Relaxed structures: TiCoPtCu

In TiCoPtCu, one Pt atom in 8 was replaced by Zn or Au. All runs used one cell of 32 atoms, in which the atoms and the lattice relaxed.

TiCoPtCu (Pmmm), relaxed in r2SCAN:
{"group": "Pmmm", "cell": {"a": 3.514, "b": 3.742, "c": 3.92}, "sites": [["Co", "1f", 0.5, 0.5, 0], ["Cu", "1g", 0, 0.5, 0.5], ["Pt", "1d", 0.5, 0, 0.5], ["Ti", "1a", 0, 0, 0]]}

TiCoPtCu (Pmmm), relaxed in HSE03:
{"group": "Pmmm", "cell": {"a": 3.469, "b": 3.774, "c": 3.937}, "sites": [["Co", "1f", 0.5, 0.5, 0], ["Cu", "1g", 0, 0.5, 0.5], ["Pt", "1d", 0.5, 0, 0.5], ["Ti", "1a", 0, 0, 0]]}

Zn substituting for Pt in TiCoPtCu (Pmmm), 1 in 8, relaxed in r2SCAN:
{"group": "Fmmm", "cell": {"a": 7.882, "b": 14.061, "c": 14.854}, "sites": [["Co", "16j", 0.25, 0.25, 0.1255], ["Co", "16n", 0.2493, 0, 0.1228], ["Cu", "16m", 0, 0.1231, 0.123], ["Cu", "16m", 0, 0.1252, 0.375], ["Pt", "4b", 0, 0, 0.5], ["Pt", "8c", 0, 0.25, 0.25], ["Pt", "8h", 0, 0.2484, 0], ["Pt", "8i", 0, 0, 0.2498], ["Ti", "16k", 0.25, 0.1253, 0.25], ["Ti", "16o", 0.2461, 0.1262, 0.5], ["Zn", "4a", 0, 0, 0]]}

Zn substituting for Pt in TiCoPtCu (Pmmm), 1 in 8, relaxed in PBEsol:
{"group": "Fmmm", "cell": {"a": 7.835, "b": 14.054, "c": 14.732}, "sites": [["Co", "16j", 0.25, 0.25, 0.1255], ["Co", "16n", 0.2493, 0, 0.123], ["Cu", "16m", 0, 0.1233, 0.1231], ["Cu", "16m", 0, 0.1251, 0.375], ["Pt", "4b", 0, 0, 0.5], ["Pt", "8c", 0, 0.25, 0.25], ["Pt", "8h", 0, 0.2486, 0], ["Pt", "8i", 0, 0, 0.2498], ["Ti", "16k", 0.25, 0.1253, 0.25], ["Ti", "16o", 0.2463, 0.1262, 0.5], ["Zn", "4a", 0, 0, 0]]}

Zn substituting for Pt in TiCoPtCu (Pmmm), 1 in 8, relaxed in HSE06:
{"group": "Fmmm", "cell": {"a": 7.931, "b": 13.856, "c": 14.963}, "sites": [["Co", "16j", 0.25, 0.25, 0.1257], ["Co", "16n", 0.2499, 0, 0.3774], ["Cu", "16m", 0, 0.1231, 0.377], ["Cu", "16m", 0, 0.1252, 0.1249], ["Pt", "4a", 0, 0, 0], ["Pt", "8c", 0, 0.25, 0.25], ["Pt", "8h", 0, 0.2483, 0.5], ["Pt", "8i", 0, 0, 0.25], ["Ti", "16k", 0.25, 0.1255, 0.25], ["Ti", "16o", 0.245, 0.1268, 0], ["Zn", "4b", 0, 0, 0.5]]}

Zn substituting for Pt in TiCoPtCu (Pmmm), 1 in 8, relaxed in HSE03:
{"group": "Fmmm", "cell": {"a": 7.927, "b": 13.898, "c": 14.963}, "sites": [["Co", "16j", 0.25, 0.25, 0.1257], ["Co", "16n", 0.2499, 0, 0.3774], ["Cu", "16m", 0, 0.1231, 0.377], ["Cu", "16m", 0, 0.1252, 0.1249], ["Pt", "4a", 0, 0, 0], ["Pt", "8c", 0, 0.25, 0.25], ["Pt", "8h", 0, 0.2482, 0.5], ["Pt", "8i", 0, 0, 0.2501], ["Ti", "16k", 0.25, 0.1254, 0.25], ["Ti", "16o", 0.2449, 0.1268, 0], ["Zn", "4b", 0, 0, 0.5]]}

Au substituting for Pt in TiCoPtCu (Pmmm), 1 in 8, relaxed in r2SCAN:
{"group": "Fmmm", "cell": {"a": 7.877, "b": 14.089, "c": 14.95}, "sites": [["Au", "4a", 0, 0, 0], ["Co", "16j", 0.25, 0.25, 0.1249], ["Co", "16n", 0.2485, 0, 0.3749], ["Cu", "16m", 0, 0.1252, 0.3748], ["Cu", "16m", 0, 0.1254, 0.1254], ["Pt", "4b", 0, 0, 0.5], ["Pt", "8c", 0, 0.25, 0.25], ["Pt", "8h", 0, 0.2485, 0], ["Pt", "8i", 0, 0, 0.2497], ["Ti", "16k", 0.25, 0.1248, 0.25], ["Ti", "16o", 0.2449, 0.1273, 0.5]]}

Au substituting for Pt in TiCoPtCu (Pmmm), 1 in 8, relaxed in PBEsol:
{"group": "Fmmm", "cell": {"a": 7.831, "b": 14.079, "c": 14.823}, "sites": [["Au", "4b", 0, 0, 0.5], ["Co", "16j", 0.25, 0.25, 0.1249], ["Co", "16n", 0.2485, 0, 0.1251], ["Cu", "16m", 0, 0.1252, 0.1252], ["Cu", "16m", 0, 0.1254, 0.3747], ["Pt", "4a", 0, 0, 0], ["Pt", "8c", 0, 0.25, 0.25], ["Pt", "8h", 0, 0.2486, 0.5], ["Pt", "8i", 0, 0, 0.2504], ["Ti", "16k", 0.25, 0.1248, 0.25], ["Ti", "16o", 0.2451, 0.1272, 0]]}

Au substituting for Pt in TiCoPtCu (Pmmm), 1 in 8, relaxed in HSE06:
{"group": "Fmmm", "cell": {"a": 7.909, "b": 13.882, "c": 15.077}, "sites": [["Au", "4b", 0, 0, 0.5], ["Co", "16j", 0.25, 0.25, 0.1248], ["Co", "16n", 0.2487, 0, 0.125], ["Cu", "16m", 0, 0.1252, 0.3746], ["Cu", "16m", 0, 0.1253, 0.1251], ["Pt", "4a", 0, 0, 0], ["Pt", "8c", 0, 0.25, 0.25], ["Pt", "8h", 0, 0.2483, 0.5], ["Pt", "8i", 0, 0, 0.25], ["Ti", "16k", 0.25, 0.1249, 0.25], ["Ti", "16o", 0.2441, 0.1276, 0]]}

Au substituting for Pt in TiCoPtCu (Pmmm), 1 in 8, relaxed in HSE03:
{"group": "Fmmm", "cell": {"a": 7.911, "b": 13.92, "c": 15.07}, "sites": [["Au", "4a", 0, 0, 0], ["Co", "16j", 0.25, 0.25, 0.1248], ["Co", "16n", 0.2486, 0, 0.375], ["Cu", "16m", 0, 0.1252, 0.1254], ["Cu", "16m", 0, 0.1253, 0.3749], ["Pt", "4b", 0, 0, 0.5], ["Pt", "8c", 0, 0.25, 0.25], ["Pt", "8h", 0, 0.2483, 0], ["Pt", "8i", 0, 0, 0.2499], ["Ti", "16k", 0.25, 0.1249, 0.25], ["Ti", "16o", 0.2442, 0.1276, 0.5]]}
